Computed properties of MgHf2N (C2/m)

This crystal was modelled from MgZr2N (C2/m) by replacing Zr by Hf.

Method
Structure relaxed by r2SCAN in the program VASP. Also run on that structure: the hybrid HSE06 (VASP) and RPA@r2SCAN (VASP). Relaxed separately: PBEsol (VASP).

Computing times, on virtual CPUs of a shared Intel Xeon server
Method | k-points | One run
r2SCAN (VASP) | 13×13×5 | not given
r2SCAN (GPAW) | 13×13×5 | 5.4 min on 8 CPUs
PBEsol (VASP) | 13×13×5 | not given
r2SCAN+rVV10 (VASP) | 13×13×5 | not given
MS0 (VASP) | 13×13×5 | not given
HSE06 (VASP) | 10×10×4 | not given
HSE12 (VASP) | 10×10×4 | not given
RPA@r2SCAN (VASP) | n/a | not given
One run is the wall time to compute the 4-atom cell from scratch, at fixed geometry with those k-points, plus any analysis of its bands, orbitals and charges, which differs between methods. HSE06 (VASP) takes its exact exchange from every second k-point along each axis. HSE12 (VASP) takes its exact exchange from every second k-point along each axis. The RPA's time for a cell covers about twenty starts of its program, on the primitive cell and several k-meshes, which count as one run.

To within 0.02 Å, the relaxed crystal has the higher symmetry R-3m. In a test of crystals so near a higher symmetry, about one in twenty had stopped over 1 meV per atom short of its minimum. The RPA's numerical error is about 5 meV per atom in a crystal with a clear gap and 15 in one without, or at times three times that, so it doesn't resolve smaller differences. The Fermi velocity is from interpolated bands, which at times puts it 10 to 20% too low. HSE06 tends to make a metal's bands too wide and its moments too large, so a GGA is often nearer to measurement. The density of states is a broadened average over interpolated bands, and can be 20% or more from the value at the Fermi level itself.

Properties
Property | r2SCAN | HSE06 | PBEsol | RPA@r2SCAN
Formation energy (eV/atom) | −0.978 | n/a | −0.967 | −0.829
Volume per atom (Å³) | 17.05 | n/a | 16.82 | n/a
Density of states at E_F (states/eV per atom) | 0.50 | 0.38 | 0.64 | n/a
Mean Fermi velocity (10⁵ m/s) | 4.0 | 5.3 | 3.4 | n/a

It has no band gap in r2SCAN, and the states at the Fermi level are mainly Hf d. It has none in HSE06 or HSE12 either.

Stability
At 0 K, the machine-learned potential PET-OMat-S finds no imaginary vibration in a supercell of 64 atoms.

Structure
The crystal is monoclinic (C2/m). Its primitive cell in POSCAR format:
MgHf2N
1.0
2.78 -1.6049 0.0195
2.78 1.6049 0.0195
-1.9042 0 7.628
N Mg Hf
1 1 2
Direct
0.5 0.5 0.5
0 0 0
0.2207 0.2207 0.6623
0.7793 0.7793 0.3377